Relaxed structures: PbS

The crystal structure of PbS was changed from rocksalt to Pnma, zinc blende, wurtzite or NiAs type. The composition was held, and the atoms and the lattice relaxed within each structure's symmetry.

PbS (F-43m), unstable to distortion according to a learned potential, relaxed in r2SCAN+rVV10 (VASP):
{"group": "F-43m", "cell": {"a": 6.572}, "sites": [["Pb", "4a", 0, 0, 0], ["S", "4d", 0.25, 0.25, 0.75]]}

PbS (F-43m), unstable to distortion according to a learned potential, relaxed in rev-vdW-DF2 (VASP):
{"group": "F-43m", "cell": {"a": 6.598}, "sites": [["Pb", "4a", 0, 0, 0], ["S", "4d", 0.25, 0.25, 0.75]]}

PbS (P63/mmc), started as wurtzite, unstable to distortion according to a learned potential, relaxed in r2SCAN+rVV10 (VASP):
{"group": "P6_3/mmc", "cell": {"a": 4.973, "c": 5.972}, "sites": [["Pb", "2d", "1/3", "2/3", 0.75], ["S", "2c", "1/3", "2/3", 0.25]]}

PbS (P63/mmc), started as wurtzite, unstable to distortion according to a learned potential, relaxed in rev-vdW-DF2 (VASP):
{"group": "P6_3/mmc", "cell": {"a": 4.985, "c": 6.003}, "sites": [["Pb", "2d", "1/3", "2/3", 0.75], ["S", "2c", "1/3", "2/3", 0.25]]}

PbS (P63/mmc), started as NiAs type, relaxed in r2SCAN+rVV10 (VASP):
{"group": "P6_3/mmc", "cell": {"a": 4.095, "c": 7.323}, "sites": [["Pb", "2a", 0, 0, 0], ["S", "2c", "1/3", "2/3", 0.25]]}

PbS (P63/mmc), started as NiAs type, relaxed in rev-vdW-DF2 (VASP):
{"group": "P6_3/mmc", "cell": {"a": 4.102, "c": 7.354}, "sites": [["Pb", "2a", 0, 0, 0], ["S", "2c", "1/3", "2/3", 0.25]]}

PbS (P63/mmc), started as NiAs type, relaxed in LDA (GPAW):
{"group": "P6_3/mmc", "cell": {"a": 4.013, "c": 7.214}, "sites": [["Pb", "2a", 0, 0, 0], ["S", "2c", "1/3", "2/3", 0.25]]}
